Relaxed structures: Al3Ga2As5

In Al3Ga2As5, a fraction x of the Al atoms was replaced by In. Every composition used one cell of 10 atoms with 3 of these sites, and the atoms and the lattice relaxed.

Al3Ga2As5 (Imm2), relaxed in r2SCAN (our DFT code):
{"group": "Imm2", "cell": {"a": 4.016, "b": 20.066, "c": 5.668}, "sites": [["Al", "2a", 0, 0, 0.0002], ["Al", "4d", 0, 0.2001, 0.9996], ["As", "2b", 0, 0.5, 0.2509], ["As", "4d", 0, 0.1001, 0.2496], ["As", "4d", 0, 0.3, 0.2502], ["Ga", "4d", 0, 0.4002, 0.0001]]}

Al3Ga2As5 (Imm2), relaxed in PBEsol+D3(BJ) (GPAW):
{"group": "Imm2", "cell": {"a": 3.991, "b": 19.93, "c": 5.627}, "sites": [["Al", "2b", 0, 0.5, 0.0001], ["Al", "4d", 0, 0.2999, 0.9996], ["As", "2a", 0, 0, 0.2516], ["As", "4d", 0, 0.2001, 0.2507], ["As", "4d", 0, 0.3999, 0.2488], ["Ga", "4d", 0, 0.0999, 0.9999]]}

Al3Ga2As5 (Imm2), relaxed in HISS (our DFT code):
{"group": "Imm2", "cell": {"a": 3.997, "b": 19.988, "c": 5.651}, "sites": [["Al", "2b", 0, 0.5, 0.9998], ["Al", "4d", 0, 0.3, 0.0003], ["As", "2a", 0, 0, 0.7497], ["As", "4d", 0, 0.1998, 0.7502], ["As", "4d", 0, 0.3999, 0.7499], ["Ga", "4d", 0, 0.0998, 0.9999]]}

Al2InGa2As5 (Cm), relaxed in PBEsol+D3(BJ) (GPAW):
{"group": "Cm", "cell": {"a": 20.983, "b": 4.039, "c": 5.701, "beta": 105.74}, "sites": [["Al", "2a", 0.3028, 0, 0.3038], ["Al", "2a", 0.4973, 0, 0.4966], ["As", "2a", 0.0939, 0.5, 0.3374], ["As", "2a", 0.2001, 0, 0.9791], ["As", "2a", 0.3062, 0.5, 0.5474], ["As", "2a", 0.3999, 0, 0.1448], ["As", "2a", 0.5, 0.5, 0.7424], ["Ga", "2a", 0.0969, 0, 0.0973], ["Ga", "2a", 0.4027, 0.5, 0.902], ["In", "2a", 0.2002, 0.5, 0.6992]]}

Al2InGa2As5 (Cm), relaxed in HISS (our DFT code):
{"group": "Cm", "cell": {"a": 21.065, "b": 4.048, "c": 5.731, "beta": 105.77}, "sites": [["Al", "2a", 0.3028, 0, 0.3037], ["Al", "2a", 0.4976, 0, 0.4963], ["As", "2a", 0.094, 0.5, 0.3362], ["As", "2a", 0.1998, 0, 0.9794], ["As", "2a", 0.3063, 0.5, 0.5483], ["As", "2a", 0.4, 0, 0.144], ["As", "2a", 0.5, 0.5, 0.744], ["Ga", "2a", 0.0969, 0, 0.0971], ["Ga", "2a", 0.4025, 0.5, 0.9012], ["In", "2a", 0.2001, 0.5, 0.6999]]}

AlIn2Ga2As5 (Cm), relaxed in r2SCAN (our DFT code):
{"group": "Cm", "cell": {"a": 21.439, "b": 4.125, "c": 5.858, "beta": 105.85}, "sites": [["Al", "2a", 0.3008, 0, 0.3001], ["As", "2a", 0.1, 0.5, 0.3348], ["As", "2a", 0.2001, 0, 0.9747], ["As", "2a", 0.3065, 0.5, 0.5402], ["As", "2a", 0.3936, 0, 0.1281], ["As", "2a", 0.4999, 0.5, 0.7733], ["Ga", "2a", 0.0998, 0, 0.1015], ["Ga", "2a", 0.3993, 0.5, 0.8979], ["In", "2a", 0.2029, 0.5, 0.7027], ["In", "2a", 0.4971, 0, 0.4966]]}

AlIn2Ga2As5 (Cm), relaxed in PBEsol (our DFT code):
{"group": "Cm", "cell": {"a": 21.391, "b": 4.12, "c": 5.84, "beta": 105.83}, "sites": [["Al", "2a", 0.3007, 0, 0.3003], ["As", "2a", 0.1, 0.5, 0.335], ["As", "2a", 0.2, 0, 0.9738], ["As", "2a", 0.3065, 0.5, 0.5408], ["As", "2a", 0.3937, 0, 0.1282], ["As", "2a", 0.4999, 0.5, 0.7727], ["Ga", "2a", 0.0998, 0, 0.1016], ["Ga", "2a", 0.3995, 0.5, 0.8985], ["In", "2a", 0.2029, 0.5, 0.7026], ["In", "2a", 0.497, 0, 0.4965]]}

AlIn2Ga2As5 (Cm), relaxed in HSE06 (our DFT code):
{"group": "Cm", "cell": {"a": 21.469, "b": 4.129, "c": 5.866, "beta": 105.85}, "sites": [["Al", "2a", 0.3008, 0, 0.2998], ["As", "2a", 0.1, 0.5, 0.3357], ["As", "2a", 0.2002, 0, 0.9738], ["As", "2a", 0.3062, 0.5, 0.5401], ["As", "2a", 0.3937, 0, 0.1291], ["As", "2a", 0.4999, 0.5, 0.7725], ["Ga", "2a", 0.0999, 0, 0.1017], ["Ga", "2a", 0.3992, 0.5, 0.8979], ["In", "2a", 0.2029, 0.5, 0.7026], ["In", "2a", 0.4972, 0, 0.4968]]}

AlIn2Ga2As5 (Cm), relaxed in HISS (our DFT code):
{"group": "Cm", "cell": {"a": 21.326, "b": 4.101, "c": 5.828, "beta": 105.85}, "sites": [["Al", "2a", 0.1992, 0.5, 0.7], ["As", "2a", 0.0001, 0, 0.2278], ["As", "2a", 0.106, 0.5, 0.8708], ["As", "2a", 0.1938, 0, 0.4585], ["As", "2a", 0.3, 0.5, 0.0268], ["As", "2a", 0.4, 0, 0.6648], ["Ga", "2a", 0.1006, 0, 0.1018], ["Ga", "2a", 0.4002, 0.5, 0.8987], ["In", "2a", 0.0027, 0.5, 0.5032], ["In", "2a", 0.2974, 0, 0.2976]]}

In3Ga2As5 (Imm2), relaxed in HSE06 (our DFT code):
{"group": "Imm2", "cell": {"a": 4.189, "b": 20.964, "c": 5.956}, "sites": [["As", "2a", 0, 0, 0.7661], ["As", "4d", 0, 0.1942, 0.7641], ["As", "4d", 0, 0.4001, 0.7287], ["Ga", "4d", 0, 0.0976, 0.9995], ["In", "2b", 0, 0.5, 0.9988], ["In", "4d", 0, 0.3007, 0.0002]]}

In3Ga2As5 (Imm2), relaxed in HISS (our DFT code):
{"group": "Imm2", "cell": {"a": 4.158, "b": 20.812, "c": 5.914}, "sites": [["As", "2a", 0, 0, 0.7661], ["As", "4d", 0, 0.1942, 0.7641], ["As", "4d", 0, 0.4001, 0.7288], ["Ga", "4d", 0, 0.0976, 0.9995], ["In", "2b", 0, 0.5, 0.9988], ["In", "4d", 0, 0.3007, 0.0001]]}
